Relaxed structures: SbSeO

In a sheet of SbSeO, one Sb atom in 10 was replaced by S, Te or Pb. All runs used one cell of 30 atoms, in which the atoms and the in-plane lattice relaxed.

A sheet of SbSeO, relaxed in PBEsol (our DFT code):
30
Lattice="-9.3736 7.0595 0 -4.7622 -10.7249 0 0 0 14.8846" pbc="T T F"
O -9.522 -6.048 6.488
O -10.444 -2.491 6.488
O -2.915 -2.437 6.488
O -11.366 1.066 6.488
O -3.837 1.12 6.488
Se -4.233 -8.473 6.602
Se -5.156 -4.916 6.602
Se -6.078 -1.359 6.602
Se -7 2.198 6.602
Se -7.922 5.755 6.602
Sb -7.814 -7.503 6.811
Sb -8.736 -3.946 6.811
Sb -9.658 -0.389 6.811
Sb -2.129 -0.335 6.811
Sb -10.581 3.168 6.811
Sb -3.185 -6.303 8.074
Sb -11.637 -2.8 8.074
Sb -4.108 -2.746 8.074
Sb -5.03 0.811 8.074
Sb -5.952 4.368 8.074
Se -5.844 -8.89 8.282
Se -6.766 -5.333 8.282
Se -7.688 -1.776 8.282
Se -8.61 1.781 8.282
Se -9.533 5.337 8.282
O -9.929 -4.255 8.397
O -2.4 -4.201 8.397
O -10.851 -0.699 8.397
O -3.322 -0.644 8.397
O -4.244 2.913 8.397

A sheet of SbSeO, relaxed in HSE06 (VASP):
30
Lattice="-9.4354 7.0839 0 -4.8044 -10.7762 0 0 0 14.8846" pbc="T T F"
O -9.589 -6.08 6.52
O -10.515 -2.508 6.52
O -2.932 -2.448 6.52
O -11.441 1.064 6.52
O -3.858 1.124 6.52
Se -4.253 -8.509 6.635
Se -5.179 -4.937 6.635
Se -6.106 -1.365 6.635
Se -7.032 2.207 6.635
Se -7.958 5.779 6.635
Sb -7.895 -7.547 6.797
Sb -8.821 -3.975 6.797
Sb -9.747 -0.403 6.797
Sb -2.164 -0.343 6.797
Sb -10.674 3.169 6.797
Sb -3.193 -6.328 8.087
Sb -11.703 -2.816 8.087
Sb -4.12 -2.756 8.087
Sb -5.046 0.816 8.087
Sb -5.972 4.388 8.087
Se -5.909 -8.938 8.25
Se -6.835 -5.366 8.25
Se -7.761 -1.794 8.25
Se -8.688 1.778 8.25
Se -9.614 5.35 8.25
O -10.009 -4.283 8.365
O -2.426 -4.223 8.365
O -10.935 -0.711 8.365
O -3.352 -0.651 8.365
O -4.278 2.921 8.365

A sheet of SbSeO, relaxed in HSEsol (VASP):
30
Lattice="-9.3089 6.9925 0 -4.7382 -10.6348 0 0 0 14.8846" pbc="T T F"
O -9.459 -6 6.522
O -10.373 -2.474 6.522
O -2.892 -2.416 6.522
O -11.287 1.051 6.522
O -3.806 1.11 6.522
Se -4.201 -8.399 6.623
Se -5.115 -4.874 6.623
Se -6.029 -1.348 6.623
Se -6.944 2.177 6.623
Se -7.858 5.703 6.623
Sb -7.774 -7.444 6.796
Sb -8.688 -3.919 6.796
Sb -9.602 -0.393 6.796
Sb -2.122 -0.335 6.796
Sb -10.517 3.132 6.796
Sb -3.163 -6.249 8.088
Sb -11.558 -2.782 8.088
Sb -4.077 -2.723 8.088
Sb -4.991 0.802 8.088
Sb -5.905 4.328 8.088
Se -5.822 -8.819 8.261
Se -6.736 -5.294 8.261
Se -7.65 -1.768 8.261
Se -8.564 1.757 8.261
Se -9.478 5.283 8.261
O -9.873 -4.226 8.363
O -2.393 -4.168 8.363
O -10.787 -0.701 8.363
O -3.307 -0.642 8.363
O -4.221 2.883 8.363

S substituting for Sb in a sheet of SbSeO, 1 in 10, spin-polarized, relaxed in PBEsol (our DFT code):
30
Lattice="-9.4207 7.1581 0 -4.7481 -10.8244 0 0 0 14.8846" pbc="T T F"
O -9.463 -6.228 6.416
O -3.844 1.104 6.44
Se -6.913 2.15 6.422
Se -7.996 5.528 6.394
O -2.928 -2.505 6.481
Se -5.078 -5.051 6.593
O -11.439 1.207 6.557
Sb -7.875 -7.608 6.731
O -10.79 -2.331 6.661
Se -6.195 -1.473 6.663
Se -4.18 -8.551 6.776
Sb -2.133 -0.323 6.812
Sb -10.658 3.28 6.769
Sb -8.692 -4.05 6.954
Sb -9.714 -0.172 7.01
S -11.956 -2.757 7.603
Sb -5.071 0.888 8.03
Sb -6.004 4.449 7.989
Sb -4.156 -2.734 8.053
Se -6.752 -5.4 8.214
Se -8.48 1.933 8.168
Se -9.507 5.435 8.193
Se -5.842 -9.016 8.348
Sb -2.991 -6.185 8.342
O -9.931 -4.528 8.396
Se -7.79 -1.825 8.381
O -3.358 -0.689 8.352
O -4.214 2.851 8.371
O -2.278 -4.195 8.477
O -10.763 -0.18 8.672

Te substituting for Sb in a sheet of SbSeO, 1 in 10, relaxed in PBEsol (our DFT code):
30
Lattice="-9.4165 7.1417 0 -4.7664 -10.8262 0 0 0 14.8846" pbc="T T F"
O -10.593 -2.732 6.301
O -9.573 -5.94 6.542
O -2.95 -2.359 6.457
Se -6.09 -1.318 6.482
O -3.73 1.052 6.517
Se -6.835 2.271 6.457
Se -4.205 -8.535 6.603
Se -5.236 -4.993 6.608
O -11.389 1.092 6.582
Se -8.005 5.764 6.643
Sb -8.822 -3.97 6.759
Sb -2.134 -0.4 6.83
Sb -7.751 -7.599 6.879
Sb -9.603 -0.24 6.918
Sb -10.561 3.203 6.942
Sb -3.321 -6.264 8.027
Te -11.554 -2.836 7.964
Sb -5.105 0.826 7.975
Sb -6.048 4.264 7.982
Sb -4.116 -2.648 8.066
Se -7.647 -1.731 8.209
Se -5.794 -8.931 8.308
Se -6.834 -5.374 8.311
O -2.537 -4.153 8.383
O -10.8 -0.99 8.367
O -4.291 2.914 8.353
Se -9.54 5.362 8.391
O -9.947 -3.989 8.451
O -3.276 -0.72 8.459
Se -8.899 1.732 8.502

Te substituting for Sb in a sheet of SbSeO, 1 in 10, relaxed in HSE06 (VASP):
30
Lattice="-9.6092 7.2997 0 -4.8414 -11.036 0 0 0 14.8846" pbc="T T F"
O -10.878 -2.885 6.311
O -3.087 -2.291 6.407
O -9.864 -5.908 6.527
Se -5.333 -5.112 6.53
Se -6.182 -1.227 6.483
Se -6.91 2.34 6.488
O -3.724 0.994 6.609
Se -4.249 -8.67 6.718
Sb -9.096 -4.049 6.672
O -11.609 1.135 6.713
Se -8.173 5.837 6.773
Sb -7.754 -7.842 6.903
Sb -2.211 -0.49 6.852
Sb -9.798 -0.219 6.939
Sb -10.769 3.235 6.978
Sb -5.203 0.883 7.946
Sb -3.487 -6.322 7.996
Te -11.666 -2.882 8.029
Sb -6.128 4.349 7.964
Sb -4.155 -2.645 8.056
Se -7.796 -1.681 8.123
Se -6.983 -5.492 8.168
O -4.367 2.999 8.22
O -2.646 -4.146 8.302
O -10.926 -1.096 8.342
Se -5.886 -9.05 8.368
Se -9.779 5.382 8.423
O -10.067 -3.943 8.451
O -3.275 -0.848 8.507
Se -9.106 1.777 8.471

Pb substituting for Sb in a sheet of SbSeO, 1 in 10, relaxed in PBEsol (our DFT code):
30
Lattice="-9.3947 6.8814 0 -4.8675 -10.5796 0 0 0 14.8846" pbc="T T F"
O -9.642 -6.067 6.437
O -2.972 -2.428 6.44
O -11.478 1.017 6.438
O -3.881 1.077 6.439
Se -5.269 -4.858 6.542
Se -7.069 2.084 6.542
Se -4.383 -8.338 6.558
O -10.428 -2.49 6.625
Se -6.186 -1.391 6.581
Se -7.986 5.557 6.558
Sb -7.962 -7.404 6.737
Sb -2.17 -0.349 6.747
Sb -10.66 3.002 6.738
Sb -8.868 -3.901 6.858
Sb -9.75 -0.5 6.858
Sb -3.212 -6.206 8.091
Sb -4.14 -2.74 8.055
Sb -5.053 0.783 8.054
Sb -5.927 4.263 8.09
Se -5.93 -8.787 8.256
Se -6.758 -5.339 8.281
Se -8.603 1.782 8.282
Se -9.556 5.198 8.256
O -2.427 -4.129 8.38
Pb -11.876 -2.866 8.382
Se -7.674 -1.777 8.356
O -3.351 -0.656 8.356
O -4.231 2.829 8.379
O -9.924 -4.431 8.475
O -10.93 -0.55 8.476

Pb substituting for Sb in a sheet of SbSeO, 1 in 10, relaxed in HSE06 (VASP):
30
Lattice="-9.4764 6.9376 0 -4.9082 -10.6638 0 0 0 14.8846" pbc="T T F"
O -9.722 -6.15 6.46
O -2.992 -2.448 6.468
O -11.6 1.074 6.45
O -3.922 1.122 6.466
Se -4.4 -8.395 6.58
Se -5.309 -4.879 6.578
Se -6.219 -1.387 6.61
Se -7.125 2.104 6.574
Se -8.038 5.606 6.582
Sb -8.072 -7.478 6.709
O -10.473 -2.514 6.695
Sb -2.196 -0.364 6.736
Sb -10.789 3 6.706
Sb -8.943 -3.946 6.872
Sb -9.819 -0.534 6.872
Sb -3.214 -6.238 8.094
Sb -4.15 -2.769 8.061
Sb -5.074 0.792 8.063
Sb -5.938 4.278 8.112
Se -5.987 -8.868 8.217
Se -9.659 5.265 8.217
Se -6.831 -5.392 8.266
Se -7.763 -1.786 8.326
O -3.393 -0.646 8.309
Se -8.711 1.811 8.253
O -2.456 -4.152 8.35
Pb -11.974 -2.9 8.391
O -11.038 -0.531 8.437
O -4.27 2.858 8.359
O -10.003 -4.504 8.454
